Relaxed structures: NbN

In NbN, every Nb atom was replaced by Zr or Ta. Each began in the structure of NbN, and the atoms and the lattice relaxed within its symmetry.

NbN (P63/mmc), relaxed in WC (GPAW):
{"group": "P6_3/mmc", "cell": {"a": 2.956, "c": 5.506}, "sites": [["N", "2a", 0, 0, 0], ["Nb", "2c", "1/3", "2/3", 0.25]]}

TaN (P63/mmc), relaxed in WC (GPAW):
{"group": "P6_3/mmc", "cell": {"a": 2.949, "c": 5.579}, "sites": [["N", "2a", 0, 0, 0], ["Ta", "2c", "1/3", "2/3", 0.25]]}

ZrN (P63/mmc), held on the lattice of NbN, relaxed in WC (GPAW):
{"group": "P6_3/mmc", "cell": {"a": 2.956, "c": 5.506}, "sites": [["N", "2a", 0, 0, 0], ["Zr", "2c", "1/3", "2/3", 0.25]]}

ZrN (P63/mmc), held on the lattice of NbN, relaxed in r2SCAN (VASP):
{"group": "P6_3/mmc", "cell": {"a": 2.969, "c": 5.584}, "sites": [["N", "2a", 0, 0, 0], ["Zr", "2c", "1/3", "2/3", 0.25]]}
